Relaxed structures: SnSi3O8

The amount of Ga in SnSi3O8 was varied, by putting it in place of one Si atom (6-fold site) in cells of 48 and 24 atoms. In each cell the atoms and the lattice relaxed.

Ga substituting for Si (6-fold site) in SnSi3O8 (Immm), 8.33% Ga, relaxed in PBE:
{"group": "Fmm2", "cell": {"a": 12.334, "b": 12.728, "c": 11.433}, "sites": [["Ga", "4a", 0, 0, 0.6291], ["O", "8c", 0, 0.0898, 0.2475], ["O", "8c", 0, 0.0909, 0.0017], ["O", "8c", 0, 0.0931, 0.7647], ["O", "8c", 0, 0.0954, 0.4871], ["O", "8d", 0.1461, 0, 0.1387], ["O", "8d", 0.1483, 0, 0.3611], ["O", "8d", 0.1518, 0, 0.8613], ["O", "8d", 0.1575, 0, 0.6417], ["O", "16e", 0.1004, 0.2447, 0.6104], ["O", "16e", 0.1021, 0.2486, 0.3884], ["O", "16e", 0.2476, 0.1588, 0.25], ["O", "16e", 0.2483, 0.1607, 0.0002], ["Si", "4a", 0, 0, 0.1246], ["Si", "4a", 0, 0, 0.3679], ["Si", "4a", 0, 0, 0.8773], ["Si", "8b", 0.25, 0.25, 0.1224], ["Si", "8b", 0.25, 0.25, 0.3774], ["Si", "8c", 0, 0.2373, 0.4978], ["Si", "8d", 0.2469, 0, 0.2504], ["Sn", "8c", 0, 0.2499, 0.2499], ["Sn", "8d", 0.2487, 0, 0.0006]]}
